Magnetic moments of CsNa7Ni2O6 (C2/m)

The starting structure is that of RbNa7Co2O6 (C2/m), with Co replaced by Ni, and Rb replaced by Cs.

Method
VASP relaxed the atoms and the lattice in PBE+U, with PBE PAW potentials (O, Na_pv, Ni_pv, Cs_sv), a 520 eV cutoff, Gaussian smearing of 0.05 eV, U = 6.2 eV on Ni d and 6×6×2 k-points along the computed cell's own vectors. r2SCAN was run once at that geometry, with no U, from the same starting spins. The spins are collinear and spin–orbit coupling is left out, so no moment has an orbital part. An atom's moment is the part within a sphere round it, so the atoms' moments needn't add up to the cell's. In a test, such moments on V to Ni lay typically 0.2 to 0.4 μB from measured ordered moments. In a test, a search of spin orders like the one below ended with antiparallel spins for three in four known antiferromagnets, and with parallel ones for seven in eight ferromagnets.

Computing times, on virtual CPUs of a shared Intel Xeon server
Method | k-points | Work | Runs | Total CPU time
PBE+U (VASP) | 6×6×2 | 1 cell of 16 atoms, relaxed | 6 | 1.9 h
r2SCAN (VASP) | 6×6×2 | 1 cell of 16 atoms, fixed geometry | 1 | 46 min
A total includes any relaxation, mostly from another method's geometry, and further runs for band edges, spin states, other properties or references, whose cells and meshes can differ.

The PBE+U formation energy is against the pure elements, each relaxed by the same method but with no U on Ni. It includes the fitted corrections of Wang et al. (2021) that the Materials Project uses: −0.687 eV for each O and −2.541 eV for each Ni. In a test on known compounds, such values lay typically 0.05 eV per atom from measured enthalpies, and over 0.18 in one case of ten. It doesn't show whether the crystal is stable against other compounds.

Structure
The crystal is monoclinic (C2/m). Its 16-atom cell in JSON:
{"lattice_angstrom": [[5.4866, -2.2046, 0.0502], [5.4866, 2.2046, 0.0502], [-0.1568, 0.0, 10.8519]], "species": ["O", "O", "O", "O", "O", "O", "Na", "Na", "Na", "Na", "Na", "Na", "Na", "Ni", "Ni", "Cs"], "fractional": [[0.4205, 0.4205, 0.7658], [0.3217, 0.3217, 0.1023], [0.6783, 0.6783, 0.8977], [0.3113, 0.3113, 0.3894], [0.5795, 0.5795, 0.2342], [0.6887, 0.6887, 0.6106], [0.1444, 0.1444, 0.2244], [0.2755, 0.2755, 0.6024], [0.7611, 0.7611, 0.0952], [0.7245, 0.7245, 0.3976], [0.8556, 0.8556, 0.7756], [0.2389, 0.2389, 0.9048], [0.5, 0.5, 0.0], [0.41, 0.41, 0.2504], [0.59, 0.59, 0.7496], [0.0, 0.0, 0.5]]}

Spin moments in μB, in the same order of atoms:
PBE+U: −0.09 0.11 −0.11 0.10 0.09 −0.10 0.00 0.00 0.00 0.00 0.00 0.00 0.00 1.63 −1.63 0.00
r2SCAN: −0.15 0.18 −0.18 0.17 0.15 −0.17 0.00 0.00 0.00 0.00 0.00 0.00 0.00 1.47 −1.47 0.00

Results
Net spin moment of the 16-atom cell: PBE+U gives 0.00 μB, r2SCAN gives 0.00 μB
Formation energy: PBE+U gives −1.372 eV/atom
Volume: PBE+U gives 16.41 Å³ per atom

In PBE+U the state given has antiparallel spins that cancel, and a gap at the computed k-points. Its spins started with sizes of 3 μB on Ni. The crystal was first relaxed from a start with parallel spins, and one other pattern of signs was then tried at that geometry. That lay 2 meV per atom of Ni below the first state, so it was relaxed in its turn and is the one given. The first had parallel spins, with a net moment of 4.00 μB for this cell. So small a difference leaves the true order open. The relaxation kept the symmetry of the atoms and their starting spins. Any distortions of under 0.02 Å were then averaged out.